Relaxed structures: ZnSc2SnN4

In ZnSc2SnN4, every Sn atom was replaced by Ge or Zr. Each began in the structure of ZnSc2SnN4, and the atoms and the lattice relaxed within its symmetry.

ZnSc2SnN4 (I-4), relaxed in HSE06 (our DFT code):
{"group": "I-4", "cell": {"a": 4.805, "c": 9.666}, "sites": [["N", "8g", 0.2477, 0.7478, 0.8742], ["Sc", "2a", 0, 0, 0], ["Sc", "2c", 0, 0.5, 0.25], ["Sn", "2d", 0, 0.5, 0.75], ["Zn", "2b", 0, 0, 0.5]]}

ZnSc2SnN4 (I-4), relaxed in vdW-DF3-opt1 (Quantum ESPRESSO):
{"group": "I-4", "cell": {"a": 4.792, "c": 9.643}, "sites": [["N", "8g", 0.2476, 0.249, 0.6243], ["Sc", "2a", 0, 0, 0], ["Sc", "2c", 0, 0.5, 0.25], ["Sn", "2d", 0, 0.5, 0.75], ["Zn", "2b", 0, 0, 0.5]]}

ZnSc2SnN4 (I-4), relaxed in r2SCAN0+SOC (our DFT code):
{"group": "I-4", "cell": {"a": 4.79, "c": 9.628}, "sites": [["N", "8g", 0.2465, 0.2522, 0.6257], ["Sc", "2a", 0, 0, 0], ["Sc", "2c", 0, 0.5, 0.25], ["Sn", "2d", 0, 0.5, 0.75], ["Zn", "2b", 0, 0, 0.5]]}

ZnSc2GeN4 (I-4), relaxed in PBEsol (our DFT code):
{"group": "I-4", "cell": {"a": 4.673, "c": 9.32}, "sites": [["Ge", "2d", 0, 0.5, 0.75], ["N", "8g", 0.2293, 0.2669, 0.632], ["Sc", "2a", 0, 0, 0], ["Sc", "2c", 0, 0.5, 0.25], ["Zn", "2b", 0, 0, 0.5]]}

ZnSc2GeN4 (I-4), relaxed in vdW-DF3-opt1 (Quantum ESPRESSO):
{"group": "I-4", "cell": {"a": 4.67, "c": 9.33}, "sites": [["Ge", "2d", 0, 0.5, 0.75], ["N", "8g", 0.2285, 0.2675, 0.6323], ["Sc", "2a", 0, 0, 0], ["Sc", "2c", 0, 0.5, 0.25], ["Zn", "2b", 0, 0, 0.5]]}

ZnSc2GeN4 (I-4), relaxed in r2SCAN0+SOC (our DFT code):
{"group": "I-4", "cell": {"a": 4.671, "c": 9.321}, "sites": [["Ge", "2d", 0, 0.5, 0.75], ["N", "8g", 0.2282, 0.2694, 0.633], ["Sc", "2a", 0, 0, 0], ["Sc", "2c", 0, 0.5, 0.25], ["Zn", "2b", 0, 0, 0.5]]}

ZnSc2ZrN4 (I-4), relaxed in PBEsol (our DFT code):
{"group": "I-4", "cell": {"a": 4.816, "c": 9.543}, "sites": [["N", "8g", 0.2478, 0.2514, 0.6257], ["Sc", "2a", 0, 0, 0], ["Sc", "2c", 0, 0.5, 0.25], ["Zn", "2b", 0, 0, 0.5], ["Zr", "2d", 0, 0.5, 0.75]]}

ZnSc2ZrN4 (I-4), relaxed in r2SCAN (our DFT code):
{"group": "I-4", "cell": {"a": 4.845, "c": 9.603}, "sites": [["N", "8g", 0.2478, 0.2519, 0.6259], ["Sc", "2a", 0, 0, 0], ["Sc", "2c", 0, 0.5, 0.25], ["Zn", "2b", 0, 0, 0.5], ["Zr", "2d", 0, 0.5, 0.75]]}

ZnSc2ZrN4 (I-4), relaxed in vdW-DF3-opt1 (Quantum ESPRESSO):
{"group": "I-4", "cell": {"a": 4.825, "c": 9.563}, "sites": [["N", "8g", 0.2483, 0.2508, 0.6254], ["Sc", "2a", 0, 0, 0], ["Sc", "2c", 0, 0.5, 0.25], ["Zn", "2b", 0, 0, 0.5], ["Zr", "2d", 0, 0.5, 0.75]]}

ZnSc2ZrN4 (I-4), relaxed in r2SCAN0+SOC (our DFT code):
{"group": "I-4", "cell": {"a": 4.832, "c": 9.586}, "sites": [["N", "8g", 0.2469, 0.7482, 0.8735], ["Sc", "2a", 0, 0, 0], ["Sc", "2c", 0, 0.5, 0.25], ["Zn", "2b", 0, 0, 0.5], ["Zr", "2d", 0, 0.5, 0.75]]}

ZnSc2GeN4 (I-4), held on the lattice of ZnSc2SnN4, relaxed in HSE06 (our DFT code):
{"group": "I-4", "cell": {"a": 4.805, "c": 9.666}, "sites": [["Ge", "2d", 0, 0.5, 0.75], ["N", "8g", 0.2273, 0.7321, 0.8658], ["Sc", "2a", 0, 0, 0], ["Sc", "2c", 0, 0.5, 0.25], ["Zn", "2b", 0, 0, 0.5]]}

ZnSc2GeN4 (I-4), held on the lattice of ZnSc2SnN4, relaxed in PBEsol (our DFT code):
{"group": "I-4", "cell": {"a": 4.789, "c": 9.621}, "sites": [["Ge", "2d", 0, 0.5, 0.75], ["N", "8g", 0.2301, 0.7318, 0.8669], ["Sc", "2a", 0, 0, 0], ["Sc", "2c", 0, 0.5, 0.25], ["Zn", "2b", 0, 0, 0.5]]}

ZnSc2GeN4 (I-4), held on the lattice of ZnSc2SnN4, relaxed in r2SCAN (our DFT code):
{"group": "I-4", "cell": {"a": 4.81, "c": 9.661}, "sites": [["Ge", "2d", 0, 0.5, 0.75], ["N", "8g", 0.2287, 0.7308, 0.8664], ["Sc", "2a", 0, 0, 0], ["Sc", "2c", 0, 0.5, 0.25], ["Zn", "2b", 0, 0, 0.5]]}

ZnSc2GeN4 (I-4), held on the lattice of ZnSc2SnN4, relaxed in vdW-DF3-opt1 (Quantum ESPRESSO):
{"group": "I-4", "cell": {"a": 4.792, "c": 9.643}, "sites": [["Ge", "2d", 0, 0.5, 0.75], ["N", "8g", 0.2294, 0.7312, 0.8666], ["Sc", "2a", 0, 0, 0], ["Sc", "2c", 0, 0.5, 0.25], ["Zn", "2b", 0, 0, 0.5]]}

ZnSc2GeN4 (I-4), held on the lattice of ZnSc2SnN4, relaxed in r2SCAN0+SOC (our DFT code):
{"group": "I-4", "cell": {"a": 4.79, "c": 9.628}, "sites": [["Ge", "2d", 0, 0.5, 0.75], ["N", "8g", 0.2274, 0.7304, 0.8658], ["Sc", "2a", 0, 0, 0], ["Sc", "2c", 0, 0.5, 0.25], ["Zn", "2b", 0, 0, 0.5]]}
